Computed properties of Ti3Pt2CuAl6 (Imm2)

The starting structure is that of TiAl2 (I4_1/amd), with 1/4 of the Al replaced by Pt and 1/4 of the Ti replaced by Cu in one ordered arrangement.

Method
Structure relaxed by LDA in the program VASP. Relaxed separately: the machine-learned potential PET-OMAD-S and TPSS (VASP).

Computing times, on virtual CPUs of a shared server
Method | k-points | One run
LDA (VASP) | 8×8×8 | 2.6 min on 6 CPUs
TPSS (VASP) | 8×8×8 | 5.3 min on 16 CPUs
PET-OMAD-S | n/a | under 1 s on 1 CPU
One run is the wall time to compute the 12-atom cell from scratch, at fixed geometry with those k-points, plus any analysis of its bands, orbitals and charges, which differs between methods.

The density of states is a broadened average over interpolated bands, and can be 20% or more from the value at the Fermi level itself. The k-mesh alone can make changes of about 3% in the density of states, so its trend here is hardly resolved.

Structure
The crystal is orthorhombic (Imm2). Its primitive cell in extended XYZ format, in Å:
12
Lattice="0 0 -3.9039 0 3.8416 0 11.6355 -1.9208 -1.9519" pbc="T T T"
Al 5.821 1.921 -1.952
Al 5.791 0 -3.904
Al 3.653 1.921 -3.904
Al 0.169 1.921 -3.904
Al 0.207 0 -1.952
Al 9.613 0 -3.904
Ti 7.695 0 -1.952
Ti 3.898 0 -1.952
Ti 9.813 1.921 -1.952
Cu 1.875 0 -3.904
Pt 1.947 1.921 -1.952
Pt 7.695 1.921 -3.904

Properties
Method | Formation energy (eV/atom) | Volume per atom (Å³) | Bulk modulus (GPa) | Density of states within 0.4 eV of E_F (states/eV per atom)
LDA | −0.625 | 14.54 | n/a | 0.52
PET-OMAD-S | −0.600 | 14.82 | 128 | n/a
TPSS | n/a | 15.02 | n/a | 0.53

It has no band gap in LDA.

Stability
At 0 K, PET-OMAD-S finds no imaginary vibration in a supercell of 48 atoms.